SrCa3Ag (Pm-3m)

SrCa3Ag was modelled from SrCa3Pt (Pm-3m) by replacing Pt by Ag.

Structure relaxed by r2SCAN in our DFT code. Relaxed separately: PBEsol (our DFT code).

Computing times, on virtual CPUs of a shared AMD EPYC server
Method | k-points | One run
r2SCAN (our DFT code) | 6×6×6 | 21 s on 1 CPU
PBEsol (our DFT code) | 6×6×6 | 19 s on 1 CPU
r2SCAN+rVV10 (VASP) | 6×6×6 | not given
HSE06 (our DFT code) | 5×5×5 | 44 s on 2 CPUs
One run is the wall time to compute the 5-atom cell from scratch, at fixed geometry with those k-points, plus any analysis of its bands, orbitals and charges, which differs between methods.

The plasma energy is the unscreened one, from the bands' slopes on the Fermi surface, which was sampled on a fine grid of its own, and not on the k-mesh. It is not the plasmon's energy, which is shifted by transitions between bands. Among metals that have been measured, Drude fits to optical data mostly come within 10% of such values for simple and noble metals. They are up to about 40% lower for transition metals and their compounds, and lower still for strongly correlated ones. The resistivity is only the part that phonons cause in a perfect, ordered crystal, by the Boltzmann equation with harmonic phonons and no thermal expansion. In tests, half of 74 compounds measured 1.1 to 2 times r2SCAN's value, or 1.2 to 2.1 times PBEsol's, in part from their defects. A quarter measured more, carbides often several times as much, and a few about a third less than was computed.

The crystal is cubic (Pm-3m). Its primitive cell in POSCAR format:
SrCa3Ag
1.0
5.9134 0 0
0 5.9134 0
0 0 5.9134
Ca Sr Ag
3 1 1
Direct
0 0.5 0.5
0.5 0 0.5
0.5 0.5 0
0 0 0
0.5 0.5 0.5

Property | Method and value
Formation energy (eV/atom) | r2SCAN gives −0.080, PBEsol gives −0.070
Volume per atom (Å³) | r2SCAN gives 41.36, PBEsol gives 39.53
Resistivity from phonons at 300 K (mean over directions), in μΩ cm | r2SCAN gives 19.9, PBEsol gives 19.5
Drude plasma energy (mean over directions), in eV | r2SCAN gives 3.42, PBEsol gives 2.99

It has no band gap in r2SCAN. It has none in HSE06 either.

At 0 K, r2SCAN finds no imaginary vibration in a supercell of 40 atoms, though the machine-learned potential PET-OMAD-S finds it unstable, with imaginary vibration at the zone centre (down to 33i cm⁻¹).